Relaxed structures: Ag2Zn3Al3

In Ag2Zn3Al3, every Zn atom was replaced by Cu, Ga or In. Each began in the structure of Ag2Zn3Al3, and the atoms and the lattice relaxed within its symmetry.

Ag2Zn3Al3 (R32), relaxed in LDA (VASP):
{"group": "R32", "cell": {"a": 6.99, "c": 8.591}, "sites": [["Ag", "6c", 0, 0, 0.2534], ["Al", "9e", 0, 0.7454, 0.5], ["Zn", "9d", 0, 0.2459, 0]]}

Ag2Cu3Al3 (R32), unstable to distortion according to a learned potential, relaxed in PBEsol (our DFT code):
{"group": "R32", "cell": {"a": 6.676, "c": 8.829}, "sites": [["Ag", "6c", 0, 0, 0.2617], ["Al", "9e", 0, 0.7428, 0.5], ["Cu", "9d", 0, 0.224, 0]]}

Ag2Cu3Al3 (R32), unstable to distortion according to a learned potential, relaxed in LDA (VASP):
{"group": "R32", "cell": {"a": 6.611, "c": 8.753}, "sites": [["Ag", "6c", 0, 0, 0.2623], ["Al", "9e", 0, 0.742, 0.5], ["Cu", "9d", 0, 0.2233, 0]]}

Ag2Cu3Al3 (R32), unstable to distortion according to a learned potential, relaxed in r2SCAN+SOC (our DFT code):
{"group": "R32", "cell": {"a": 6.696, "c": 8.863}, "sites": [["Ag", "6c", 0, 0, 0.2599], ["Al", "9e", 0, 0.7455, 0.5], ["Cu", "9d", 0, 0.2248, 0]]}

Ag2Cu3Al3 (R32), unstable to distortion according to a learned potential, relaxed in HSE06 (our DFT code):
{"group": "R32", "cell": {"a": 6.735, "c": 9.002}, "sites": [["Ag", "6c", 0, 0, 0.2591], ["Al", "9e", 0, 0.7477, 0.5], ["Cu", "9d", 0, 0.2242, 0]]}

Ag2Ga3Al3 (R32), unstable to distortion according to a learned potential, relaxed in PBEsol (our DFT code):
{"group": "R32", "cell": {"a": 7.254, "c": 8.869}, "sites": [["Ag", "6c", 0, 0, 0.2548], ["Al", "9e", 0, 0.7499, 0.5], ["Ga", "9d", 0, 0.2508, 0]]}

Ag2Ga3Al3 (R32), unstable to distortion according to a learned potential, relaxed in LDA (VASP):
{"group": "R32", "cell": {"a": 7.186, "c": 8.78}, "sites": [["Ag", "6c", 0, 0, 0.2549], ["Al", "9e", 0, 0.7491, 0.5], ["Ga", "9d", 0, 0.2509, 0]]}

Ag2Ga3Al3 (R32), unstable to distortion according to a learned potential, relaxed in r2SCAN+SOC (our DFT code):
{"group": "R32", "cell": {"a": 7.276, "c": 8.889}, "sites": [["Ag", "6c", 0, 0, 0.2529], ["Al", "9e", 0, 0.7512, 0.5], ["Ga", "9d", 0, 0.2547, 0]]}

Ag2Ga3Al3 (R32), unstable to distortion according to a learned potential, relaxed in HSE06 (our DFT code):
{"group": "R32", "cell": {"a": 7.319, "c": 9.013}, "sites": [["Ag", "6c", 0, 0, 0.254], ["Al", "9e", 0, 0.7505, 0.5], ["Ga", "9d", 0, 0.2546, 0]]}

Ag2In3Al3 (R32), unstable to distortion according to a learned potential, relaxed in PBEsol (our DFT code):
{"group": "R32", "cell": {"a": 7.791, "c": 9.042}, "sites": [["Ag", "6c", 0, 0, 0.2651], ["Al", "9e", 0, 0.7642, 0.5], ["In", "9d", 0, 0.2453, 0]]}

Ag2In3Al3 (R32), unstable to distortion according to a learned potential, relaxed in LDA (VASP):
{"group": "R32", "cell": {"a": 7.742, "c": 8.895}, "sites": [["Ag", "6c", 0, 0, 0.2651], ["Al", "9e", 0, 0.7647, 0.5], ["In", "9d", 0, 0.2442, 0]]}

Ag2In3Al3 (R32), unstable to distortion according to a learned potential, relaxed in r2SCAN+SOC (our DFT code):
{"group": "R32", "cell": {"a": 7.711, "c": 9.389}, "sites": [["Ag", "6c", 0, 0, 0.262], ["Al", "9e", 0, 0.7717, 0.5], ["In", "9d", 0, 0.247, 0]]}

Ag2In3Al3 (R32), unstable to distortion according to a learned potential, relaxed in HSE06 (our DFT code) (doubtful: it relaxed to a cell whose proportions differ from the given one's by over 8%):
{"group": "R32", "cell": {"a": 8.018, "c": 8.91}, "sites": [["Ag", "6c", 0, 0, 0.2639], ["Al", "9e", 0, 0.7676, 0.5], ["In", "9d", 0, 0.2426, 0]]}

Ag2Cu3Al3 (R32), held on the lattice of Ag2Zn3Al3, relaxed in r2SCAN (our DFT code):
{"group": "R32", "cell": {"a": 7.093, "c": 8.693}, "sites": [["Ag", "6c", 0, 0, 0.182], ["Al", "9e", 0, 0.7474, 0.5], ["Cu", "9d", 0, 0.3256, 0]]}

Ag2Cu3Al3 (R32), held on the lattice of Ag2Zn3Al3, relaxed in PBEsol (our DFT code):
{"group": "R32", "cell": {"a": 7.063, "c": 8.668}, "sites": [["Ag", "6c", 0, 0, 0.1807], ["Al", "9e", 0, 0.7446, 0.5], ["Cu", "9d", 0, 0.3259, 0]]}

Ag2Cu3Al3 (R32), held on the lattice of Ag2Zn3Al3, relaxed in LDA (VASP):
{"group": "R32", "cell": {"a": 6.992, "c": 8.588}, "sites": [["Ag", "6c", 0, 0, 0.1791], ["Al", "9e", 0, 0.7438, 0.5], ["Cu", "9d", 0, 0.3269, 0]]}

Ag2Cu3Al3 (R32), held on the lattice of Ag2Zn3Al3, relaxed in r2SCAN+SOC (our DFT code):
{"group": "R32", "cell": {"a": 7.091, "c": 8.69}, "sites": [["Ag", "6c", 0, 0, 0.1823], ["Al", "9e", 0, 0.7473, 0.5], ["Cu", "9d", 0, 0.3253, 0]]}

Ag2Cu3Al3 (R32), held on the lattice of Ag2Zn3Al3, relaxed in HSE06 (our DFT code):
{"group": "R32", "cell": {"a": 7.167, "c": 8.789}, "sites": [["Ag", "6c", 0, 0, 0.1758], ["Al", "9e", 0, 0.7472, 0.5], ["Cu", "9d", 0, 0.3308, 0]]}
